Relaxed structures: V2Ru4ZnSi

Biaxial strain was applied to V2Ru4ZnSi in the (100) plane. Positive strain is tensile. Indices refer to the conventional cell of the ordered crystal (P4/nmm). On the cubic axes of the simpler crystal in which Zn and Si aren't told apart, (100) is of the type {110}. The atoms and the rest of the lattice relaxed, so that the only stress is the imposed one.

V2Ru4ZnSi (P4/nmm), relaxed in r2SCAN (VASP):
{"group": "P4/nmm", "origin": 2, "cell": {"a": 4.187, "c": 11.919}, "sites": [["Ru", "2a", 0.25, 0.75, 0], ["Ru", "2b", 0.25, 0.75, 0.5], ["Ru", "4f", 0.25, 0.75, 0.2565], ["Si", "2c", 0.25, 0.25, 0.3757], ["V", "2c", 0.25, 0.25, 0.1192], ["V", "2c", 0.25, 0.25, 0.6291], ["Zn", "2c", 0.25, 0.25, 0.8724]]}

V2Ru4ZnSi (P4/nmm), relaxed in PBEsol (Quantum ESPRESSO):
{"group": "P4/nmm", "origin": 2, "cell": {"a": 4.162, "c": 11.856}, "sites": [["Ru", "2a", 0.25, 0.75, 0], ["Ru", "2b", 0.25, 0.75, 0.5], ["Ru", "4f", 0.25, 0.75, 0.2562], ["Si", "2c", 0.25, 0.25, 0.3762], ["V", "2c", 0.25, 0.25, 0.1193], ["V", "2c", 0.25, 0.25, 0.6296], ["Zn", "2c", 0.25, 0.25, 0.8724]]}

V2Ru4ZnSi (P4/nmm), +1.5% biaxial strain in the (100) plane, relaxed in r2SCAN (VASP):
{"group": "Pmmn", "origin": 2, "cell": {"a": 4.136, "b": 4.249, "c": 12.099}, "sites": [["Ru", "2b", 0.25, 0.75, 0.2577], ["Ru", "2b", 0.25, 0.75, 0.5005], ["Ru", "2b", 0.25, 0.75, 0.7429], ["Ru", "2b", 0.25, 0.75, 0.9993], ["Si", "2a", 0.25, 0.25, 0.3762], ["V", "2a", 0.25, 0.25, 0.1191], ["V", "2a", 0.25, 0.25, 0.629], ["Zn", "2a", 0.25, 0.25, 0.8717]]}

V2Ru4ZnSi (P4/nmm), +1.5% biaxial strain in the (100) plane, relaxed in PBEsol (Quantum ESPRESSO):
{"group": "Pmmn", "origin": 2, "cell": {"a": 4.107, "b": 4.224, "c": 12.034}, "sites": [["Ru", "2b", 0.25, 0.75, 0.2575], ["Ru", "2b", 0.25, 0.75, 0.5006], ["Ru", "2b", 0.25, 0.75, 0.7433], ["Ru", "2b", 0.25, 0.75, 0.9992], ["Si", "2a", 0.25, 0.25, 0.3769], ["V", "2a", 0.25, 0.25, 0.1191], ["V", "2a", 0.25, 0.25, 0.6296], ["Zn", "2a", 0.25, 0.25, 0.8719]]}

V2Ru4ZnSi (P4/nmm), +3% biaxial strain in the (100) plane, relaxed in r2SCAN (VASP):
{"group": "Pmmn", "origin": 2, "cell": {"a": 4.085, "b": 4.312, "c": 12.278}, "sites": [["Ru", "2b", 0.25, 0.75, 0.2591], ["Ru", "2b", 0.25, 0.75, 0.5012], ["Ru", "2b", 0.25, 0.75, 0.7424], ["Ru", "2b", 0.25, 0.75, 0.9984], ["Si", "2a", 0.25, 0.25, 0.3767], ["V", "2a", 0.25, 0.25, 0.119], ["V", "2a", 0.25, 0.25, 0.6287], ["Zn", "2a", 0.25, 0.25, 0.8712]]}

V2Ru4ZnSi (P4/nmm), +3% biaxial strain in the (100) plane, relaxed in PBEsol (Quantum ESPRESSO):
{"group": "Pmmn", "origin": 2, "cell": {"a": 4.053, "b": 4.287, "c": 12.212}, "sites": [["Ru", "2b", 0.25, 0.75, 0.2588], ["Ru", "2b", 0.25, 0.75, 0.5012], ["Ru", "2b", 0.25, 0.75, 0.7429], ["Ru", "2b", 0.25, 0.75, 0.9984], ["Si", "2a", 0.25, 0.25, 0.3774], ["V", "2a", 0.25, 0.25, 0.1191], ["V", "2a", 0.25, 0.25, 0.6294], ["Zn", "2a", 0.25, 0.25, 0.8714]]}

V2Ru4ZnSi (P4/nmm), +4.5% biaxial strain in the (100) plane, relaxed in r2SCAN (VASP):
{"group": "Pmmn", "origin": 2, "cell": {"a": 4.034, "b": 4.375, "c": 12.456}, "sites": [["Ru", "2b", 0.25, 0.75, 0.2605], ["Ru", "2b", 0.25, 0.75, 0.5019], ["Ru", "2b", 0.25, 0.75, 0.7419], ["Ru", "2b", 0.25, 0.75, 0.9975], ["Si", "2a", 0.25, 0.25, 0.3771], ["V", "2a", 0.25, 0.25, 0.1191], ["V", "2a", 0.25, 0.25, 0.6284], ["Zn", "2a", 0.25, 0.25, 0.8709]]}

V2Ru4ZnSi (P4/nmm), +4.5% biaxial strain in the (100) plane, relaxed in PBEsol (Quantum ESPRESSO):
{"group": "Pmmn", "origin": 2, "cell": {"a": 4.0, "b": 4.349, "c": 12.39}, "sites": [["Ru", "2b", 0.25, 0.75, 0.2603], ["Ru", "2b", 0.25, 0.75, 0.5019], ["Ru", "2b", 0.25, 0.75, 0.7425], ["Ru", "2b", 0.25, 0.75, 0.9974], ["Si", "2a", 0.25, 0.25, 0.3777], ["V", "2a", 0.25, 0.25, 0.1192], ["V", "2a", 0.25, 0.25, 0.629], ["Zn", "2a", 0.25, 0.25, 0.8709]]}

V2Ru4ZnSi (P4/nmm), +4.5% biaxial strain in the (100) plane, other dimensions held, relaxed in r2SCAN (VASP):
{"group": "Pmmn", "origin": 2, "cell": {"a": 4.186, "b": 4.375, "c": 12.456}, "sites": [["Ru", "2b", 0.25, 0.75, 0.2602], ["Ru", "2b", 0.25, 0.75, 0.5011], ["Ru", "2b", 0.25, 0.75, 0.7412], ["Ru", "2b", 0.25, 0.75, 0.9986], ["Si", "2a", 0.25, 0.25, 0.3772], ["V", "2a", 0.25, 0.25, 0.1179], ["V", "2a", 0.25, 0.25, 0.629], ["Zn", "2a", 0.25, 0.25, 0.8705]]}

V2Ru4ZnSi (P4/nmm), +4.5% biaxial strain in the (100) plane, other dimensions held, relaxed in PBEsol (Quantum ESPRESSO):
{"group": "Pmmn", "origin": 2, "cell": {"a": 4.162, "b": 4.349, "c": 12.39}, "sites": [["Ru", "2b", 0.25, 0.75, 0.26], ["Ru", "2b", 0.25, 0.75, 0.5011], ["Ru", "2b", 0.25, 0.75, 0.7416], ["Ru", "2b", 0.25, 0.75, 0.9984], ["Si", "2a", 0.25, 0.25, 0.3783], ["V", "2a", 0.25, 0.25, 0.1178], ["V", "2a", 0.25, 0.25, 0.6302], ["Zn", "2a", 0.25, 0.25, 0.8706]]}
